Relaxed structures: Ba4Zn3Al

Shear strain was applied to Ba4Zn3Al between [100] and [001]. The strain is the decrease of the right angle between them, in hundredths of a radian. Indices refer to the conventional cell of the ordered crystal (Pmm2). Only the atoms relaxed in the strained cells.

Ba4Zn3Al (Pmm2), relaxed in PBEsol (VASP):
{"group": "Pmm2", "cell": {"a": 4.598, "b": 5.248, "c": 11.071}, "sites": [["Al", "1d", 0.5, 0.5, 0.1061], ["Ba", "1a", 0, 0, 0.9981], ["Ba", "1b", 0, 0.5, 0.495], ["Ba", "1c", 0.5, 0, 0.3029], ["Ba", "1d", 0.5, 0.5, 0.7935], ["Zn", "1a", 0, 0, 0.6882], ["Zn", "1b", 0, 0.5, 0.1939], ["Zn", "1c", 0.5, 0, 0.604]]}

Ba4Zn3Al (Pmm2), +0.75% shear strain between [100] and [001], relaxed in r2SCAN (VASP):
{"group": "Pm", "cell": {"a": 4.663, "b": 5.421, "c": 11.168, "beta": 90.43}, "sites": [["Al", "1b", 0.5031, 0.5, 0.1099], ["Ba", "1a", 0.0009, 0, 0.998], ["Ba", "1a", 0.5021, 0, 0.3036], ["Ba", "1b", 0.5, 0.5, 0.7933], ["Ba", "1b", 0.9993, 0.5, 0.494], ["Zn", "1a", 0.4946, 0, 0.6078], ["Zn", "1a", 0.9957, 0, 0.6847], ["Zn", "1b", 0.0044, 0.5, 0.1903]]}

Ba4Zn3Al (Pmm2), +0.75% shear strain between [100] and [001], relaxed in PBEsol (VASP):
{"group": "Pm", "cell": {"a": 4.598, "b": 5.248, "c": 11.071, "beta": 90.43}, "sites": [["Al", "1b", 0.5003, 0.5, 0.1061], ["Ba", "1a", 0.5005, 0, 0.3028], ["Ba", "1a", 0.9996, 0, 0.9981], ["Ba", "1b", 0.5001, 0.5, 0.7935], ["Ba", "1b", 0.9994, 0.5, 0.495], ["Zn", "1a", 0.4985, 0, 0.604], ["Zn", "1a", 0.9998, 0, 0.6882], ["Zn", "1b", 0.0017, 0.5, 0.1939]]}

Ba4Zn3Al (Pmm2), +1.5% shear strain between [100] and [001], relaxed in r2SCAN (VASP):
{"group": "Pm", "cell": {"a": 4.663, "b": 5.421, "c": 11.168, "beta": 90.86}, "sites": [["Al", "1b", 0.5037, 0.5, 0.11], ["Ba", "1a", 0.0005, 0, 0.998], ["Ba", "1a", 0.5028, 0, 0.3036], ["Ba", "1b", 0.4997, 0.5, 0.7933], ["Ba", "1b", 0.9982, 0.5, 0.494], ["Zn", "1a", 0.4933, 0, 0.6076], ["Zn", "1a", 0.9955, 0, 0.6846], ["Zn", "1b", 0.0063, 0.5, 0.1904]]}

Ba4Zn3Al (Pmm2), +1.5% shear strain between [100] and [001], relaxed in PBEsol (VASP):
{"group": "Pm", "cell": {"a": 4.598, "b": 5.248, "c": 11.071, "beta": 90.86}, "sites": [["Al", "1b", 0.5003, 0.5, 0.1061], ["Ba", "1a", 0.501, 0, 0.3029], ["Ba", "1a", 0.9989, 0, 0.998], ["Ba", "1b", 0.5004, 0.5, 0.7935], ["Ba", "1b", 0.9988, 0.5, 0.495], ["Zn", "1a", 0.0001, 0, 0.6882], ["Zn", "1a", 0.4974, 0, 0.604], ["Zn", "1b", 0.0031, 0.5, 0.1939]]}

Ba4Zn3Al (Pmm2), +2.25% shear strain between [100] and [001], relaxed in r2SCAN (VASP):
{"group": "Pm", "cell": {"a": 4.663, "b": 5.421, "c": 11.169, "beta": 91.29}, "sites": [["Al", "1b", 0.5023, 0.5, 0.11], ["Ba", "1a", 0.5026, 0, 0.3036], ["Ba", "1a", 0.9994, 0, 0.9981], ["Ba", "1b", 0.5005, 0.5, 0.7933], ["Ba", "1b", 0.9981, 0.5, 0.4939], ["Zn", "1a", 0.4941, 0, 0.6077], ["Zn", "1a", 0.9971, 0, 0.6846], ["Zn", "1b", 0.006, 0.5, 0.1904]]}

Ba4Zn3Al (Pmm2), +2.25% shear strain between [100] and [001], relaxed in PBEsol (VASP):
{"group": "Pm", "cell": {"a": 4.599, "b": 5.248, "c": 11.071, "beta": 91.29}, "sites": [["Al", "1b", 0.5001, 0.5, 0.1062], ["Ba", "1a", 0.5014, 0, 0.3029], ["Ba", "1a", 0.9982, 0, 0.998], ["Ba", "1b", 0.5008, 0.5, 0.7936], ["Ba", "1b", 0.9981, 0.5, 0.4949], ["Zn", "1a", 0.0006, 0, 0.6882], ["Zn", "1a", 0.4966, 0, 0.604], ["Zn", "1b", 0.0042, 0.5, 0.1939]]}
